Relaxed structures: K4H3F

One point defect at a time was put into K4H3F: H vacancy (site 2 of 2); F vacancy; K vacancy (next to 2 F and 4 H). The perfect cell has 32 atoms. Its lattice was held, and the atoms relaxed.

K4H3F (I4/mmm), relaxed in PBEsol (GPAW):
{"group": "I4/mmm", "cell": {"a": 5.494, "c": 11.033}, "sites": [["F", "2b", 0, 0, 0.5], ["H", "2a", 0, 0, 0], ["H", "4d", 0, 0.5, 0.25], ["K", "4c", 0, 0.5, 0], ["K", "4e", 0, 0, 0.2602]]}

K4H3F (I4/mmm), relaxed in PBEsol+D3(BJ) (SIESTA):
{"group": "I4/mmm", "cell": {"a": 5.388, "c": 10.818}, "sites": [["F", "2b", 0, 0, 0.5], ["H", "2a", 0, 0, 0], ["H", "4d", 0, 0.5, 0.25], ["K", "4c", 0, 0.5, 0], ["K", "4e", 0, 0, 0.2583]]}

A neutral H vacancy (site 2 of 2) in K4H3F (I4/mmm), 32-atom cell, spin-polarized, relaxed in r2SCAN (VASP):
{"group": "I-42m", "cell": {"a": 7.828, "c": 22.246}, "sites": [["F", "8i", 0.2487, 0.2487, 0.8744], ["H", "2a", 0, 0, 0], ["H", "4c", 0, 0.5, 0], ["H", "4d", 0, 0.5, 0.25], ["H", "4e", 0, 0, 0.2497], ["H", "8i", 0.2488, 0.2488, 0.1257], ["K", "4e", 0, 0, 0.1262], ["K", "4e", 0, 0, 0.3717], ["K", "8h", 0, 0.5, 0.1247], ["K", "8i", 0.2443, 0.2443, 0.9939], ["K", "8i", 0.2497, 0.2497, 0.7552]]}

A neutral H vacancy (site 2 of 2) in K4H3F (I4/mmm), 32-atom cell, spin-polarized, relaxed in PBEsol (GPAW):
{"group": "I-42m", "cell": {"a": 7.77, "c": 22.067}, "sites": [["F", "8i", 0.2486, 0.2486, 0.8743], ["H", "2a", 0, 0, 0], ["H", "4c", 0, 0.5, 0], ["H", "4d", 0, 0.5, 0.25], ["H", "4e", 0, 0, 0.2498], ["H", "8i", 0.2488, 0.2488, 0.1255], ["K", "4e", 0, 0, 0.1263], ["K", "4e", 0, 0, 0.3715], ["K", "8h", 0, 0.5, 0.1246], ["K", "8i", 0.2437, 0.2437, 0.9942], ["K", "8i", 0.2496, 0.2496, 0.7548]]}

A neutral H vacancy (site 2 of 2) in K4H3F (I4/mmm), 32-atom cell, spin-polarized, relaxed in PBEsol+D3(BJ) (SIESTA):
{"group": "I-42m", "cell": {"a": 7.619, "c": 21.637}, "sites": [["F", "8i", 0.2492, 0.2492, 0.8743], ["H", "2a", 0, 0, 0], ["H", "4c", 0, 0.5, 0], ["H", "4d", 0, 0.5, 0.25], ["H", "4e", 0, 0, 0.2499], ["H", "8i", 0.2492, 0.2492, 0.125], ["K", "4e", 0, 0, 0.126], ["K", "4e", 0, 0, 0.3724], ["K", "8h", 0, 0.5, 0.1246], ["K", "8i", 0.2455, 0.2455, 0.995], ["K", "8i", 0.2497, 0.2497, 0.7538]]}

A neutral F vacancy in K4H3F (I4/mmm), 32-atom cell, spin-polarized, relaxed in r2SCAN (VASP):
{"group": "I4/mmm", "cell": {"a": 7.828, "c": 22.246}, "sites": [["F", "2b", 0, 0, 0.5], ["F", "4d", 0, 0.5, 0.25], ["H", "4c", 0, 0.5, 0], ["H", "4e", 0, 0, 0.2504], ["H", "16m", 0.2479, 0.2479, 0.3738], ["K", "4e", 0, 0, 0.1268], ["K", "4e", 0, 0, 0.3774], ["K", "8f", 0.25, 0.25, 0.25], ["K", "8g", 0, 0.5, 0.1295], ["K", "8h", 0.2394, 0.2394, 0.5]]}

A neutral F vacancy in K4H3F (I4/mmm), 32-atom cell, spin-polarized, relaxed in PBEsol (GPAW):
{"group": "I4/mmm", "cell": {"a": 7.77, "c": 22.067}, "sites": [["F", "2b", 0, 0, 0.5], ["F", "4d", 0, 0.5, 0.25], ["H", "4c", 0, 0.5, 0], ["H", "4e", 0, 0, 0.2504], ["H", "16m", 0.248, 0.248, 0.3739], ["K", "4e", 0, 0, 0.1273], ["K", "4e", 0, 0, 0.3769], ["K", "8f", 0.25, 0.25, 0.25], ["K", "8g", 0, 0.5, 0.1291], ["K", "8h", 0.2393, 0.2393, 0.5]]}

A neutral F vacancy in K4H3F (I4/mmm), 32-atom cell, spin-polarized, relaxed in PBEsol+D3(BJ) (SIESTA):
{"group": "I4/mmm", "cell": {"a": 7.619, "c": 21.637}, "sites": [["F", "2b", 0, 0, 0.5], ["F", "4d", 0, 0.5, 0.25], ["H", "4c", 0, 0.5, 0], ["H", "4e", 0, 0, 0.2502], ["H", "16m", 0.2486, 0.2486, 0.3744], ["K", "4e", 0, 0, 0.1263], ["K", "4e", 0, 0, 0.3769], ["K", "8f", 0.25, 0.25, 0.25], ["K", "8g", 0, 0.5, 0.1283], ["K", "8h", 0.2415, 0.2415, 0.5]]}

A neutral K vacancy (next to 2 F and 4 H) in K4H3F (I4/mmm), 32-atom cell, spin-polarized, relaxed in r2SCAN (VASP):
{"group": "Fmmm", "cell": {"a": 11.07, "b": 11.07, "c": 22.246}, "sites": [["F", "8c", 0, 0.25, 0.25], ["F", "8g", 0.2292, 0, 0], ["H", "8d", 0.25, 0, 0.25], ["H", "8h", 0, 0.2412, 0], ["H", "8i", 0, 0, 0.1247], ["H", "8i", 0, 0, 0.3647], ["H", "16j", 0.25, 0.25, 0.1247], ["K", "4a", 0, 0, 0], ["K", "8e", 0.25, 0.25, 0], ["K", "8f", 0.25, 0.25, 0.25], ["K", "8i", 0, 0, 0.2458], ["K", "16m", 0, 0.247, 0.3701], ["K", "16n", 0.2428, 0, 0.3854]]}

A neutral K vacancy (next to 2 F and 4 H) in K4H3F (I4/mmm), 32-atom cell, spin-polarized, relaxed in PBEsol (GPAW):
{"group": "Fmmm", "cell": {"a": 10.988, "b": 10.988, "c": 22.067}, "sites": [["F", "8c", 0, 0.25, 0.25], ["F", "8g", 0.2299, 0, 0], ["H", "8d", 0.25, 0, 0.25], ["H", "8h", 0, 0.2401, 0], ["H", "8i", 0, 0, 0.125], ["H", "8i", 0, 0, 0.3647], ["H", "16j", 0.25, 0.25, 0.1247], ["K", "4a", 0, 0, 0], ["K", "8e", 0.25, 0.25, 0], ["K", "8f", 0.25, 0.25, 0.25], ["K", "8i", 0, 0, 0.2461], ["K", "16m", 0, 0.2466, 0.3709], ["K", "16n", 0.2427, 0, 0.3853]]}

A neutral K vacancy (next to 2 F and 4 H) in K4H3F (I4/mmm), 32-atom cell, spin-polarized, relaxed in PBEsol+D3(BJ) (SIESTA):
{"group": "Fmmm", "cell": {"a": 10.775, "b": 10.775, "c": 21.637}, "sites": [["F", "8c", 0, 0.25, 0.25], ["F", "8g", 0.2324, 0, 0], ["H", "8d", 0.25, 0, 0.25], ["H", "8h", 0, 0.243, 0], ["H", "8i", 0, 0, 0.1244], ["H", "8i", 0, 0, 0.3651], ["H", "16j", 0.25, 0.25, 0.1249], ["K", "4a", 0, 0, 0], ["K", "8e", 0.25, 0.25, 0], ["K", "8f", 0.25, 0.25, 0.25], ["K", "8i", 0, 0, 0.2458], ["K", "16m", 0, 0.2461, 0.372], ["K", "16n", 0.2419, 0, 0.3841]]}
